BaCu2PdO4 (Ama2)

This crystal was derived from CaCu3O4 (Pm-3n) by replacing Ca by Ba, then replacing 33.3% of the Cu by Pd in an ordered pattern.

Method
r2SCAN: meta-GGA DFT (VASP), gave the structure
PBEsol: plane-wave DFT (VASP), relaxed for itself
MACE-MPA-0: machine-learned potential, relaxed for itself

Computing times, on virtual CPUs of a shared Intel Xeon server
Method | k-points | One run
r2SCAN (VASP) | 6×6×6 | not given
r2SCAN (GPAW) | 6×6×6 | 12 min on 8 CPUs
PBEsol (VASP) | 6×6×6 | not given
MACE-MPA-0 | n/a | under 1 s on 1 CPU
One run is the wall time to compute the 16-atom cell from scratch, at fixed geometry with those k-points, plus any analysis of its bands, orbitals and charges, which differs between methods.

A machine-learned potential finds that this structure, once disturbed, distorts and gains at least 104 meV per atom. The density of states is a broadened average over interpolated bands, and can be 20% or more from the value at the Fermi level itself.

Structure
Orthorhombic, Ama2 (No. 40), with a = 5.935 Å, b = 8.311 Å, c = 8.295 Å
O 8c (0.002, 0.245, 0.001), 4a (0, 0, 0.246), 4a (0, 0, 0.753)
Ba 4b (1/4, 0.250, 0.750)
Pd 4b (1/4, 0.129, 0.375)
Cu 4b (1/4, 0.376, 0.130), 4a (0, 0, 0.995)

Stability
At 0 K, MACE-MPA-0 finds it unstable against strain.

Properties
Formation energy (eV/atom): r2SCAN gives −1.130, PBEsol gives −1.040, MACE-MPA-0 gives −1.059
Volume per atom (Å³): r2SCAN gives 12.79, PBEsol gives 12.50, MACE-MPA-0 gives 13.15
Density of states within 0.4 eV of E_F (states/eV per atom): r2SCAN gives 0.44, PBEsol gives 0.55

It has no band gap in r2SCAN, and the states at the Fermi level are mainly Cu d and O p. The hybrid HSE06 in the program VASP has no result, as it failed a test of convergence. PBEsol+DMFT in the program w2dynamics has no result, as it moved more charge than its fixed density allows.